Relaxed structures: Na4RuIrO6

A uniaxial stress strained Na4RuIrO6 along [100]. Positive strain is tensile. Indices refer to the conventional cell of the ordered crystal (C2). The atoms and the rest of the lattice relaxed, so that the only stress is the imposed one.

Na4RuIrO6 (C2), +0.5% uniaxial strain along [100], spin-polarized, relaxed in PBEsol (VASP):
{"group": "C2", "cell": {"a": 5.452, "b": 9.376, "c": 5.572, "beta": 109.32}, "sites": [["Ir", "2a", 0, 0.333, 0], ["Na", "2a", 0, 0.0003, 0], ["Na", "2b", 0, 0.1599, 0.5], ["Na", "2b", 0, 0.4981, 0.5], ["Na", "2b", 0, 0.8411, 0.5], ["O", "4c", 0.2031, 0.5025, 0.206], ["O", "4c", 0.2422, 0.6829, 0.7959], ["O", "4c", 0.2496, 0.8148, 0.2041], ["Ru", "2a", 0, 0.6672, 0]]}

Na4RuIrO6 (C2), +1% uniaxial strain along [100], spin-polarized, relaxed in PBEsol (VASP):
{"group": "C2", "cell": {"a": 5.48, "b": 9.361, "c": 5.566, "beta": 109.37}, "sites": [["Ir", "2a", 0, 0.3327, 0], ["Na", "2a", 0, 0.0004, 0], ["Na", "2b", 0, 0.16, 0.5], ["Na", "2b", 0, 0.498, 0.5], ["Na", "2b", 0, 0.8412, 0.5], ["O", "4c", 0.203, 0.5024, 0.2058], ["O", "4c", 0.2417, 0.6829, 0.7961], ["O", "4c", 0.2499, 0.8148, 0.2037], ["Ru", "2a", 0, 0.6673, 0]]}

Na4RuIrO6 (C2), +1.5% uniaxial strain along [100], spin-polarized, relaxed in PBEsol (VASP):
{"group": "C2", "cell": {"a": 5.507, "b": 9.346, "c": 5.561, "beta": 109.42}, "sites": [["Ir", "2a", 0, 0.3325, 0], ["Na", "2a", 0, 0.0005, 0], ["Na", "2b", 0, 0.1601, 0.5], ["Na", "2b", 0, 0.498, 0.5], ["Na", "2b", 0, 0.8413, 0.5], ["O", "4c", 0.2029, 0.5024, 0.2057], ["O", "4c", 0.2412, 0.6829, 0.7963], ["O", "4c", 0.2498, 0.3149, 0.7967], ["Ru", "2a", 0, 0.6675, 0]]}

Na4RuIrO6 (C2), +1.5% uniaxial strain along [100], other dimensions held, spin-polarized, relaxed in PBEsol (VASP):
{"group": "C2", "cell": {"a": 5.507, "b": 9.39, "c": 5.587, "beta": 109.56}, "sites": [["Ir", "2a", 0, 0.3327, 0], ["Na", "2a", 0, 0.0004, 0], ["Na", "2b", 0, 0.1603, 0.5], ["Na", "2b", 0, 0.4981, 0.5], ["Na", "2b", 0, 0.8409, 0.5], ["O", "4c", 0.2024, 0.5024, 0.205], ["O", "4c", 0.2412, 0.6832, 0.7973], ["O", "4c", 0.2496, 0.3146, 0.7976], ["Ru", "2a", 0, 0.6674, 0]]}
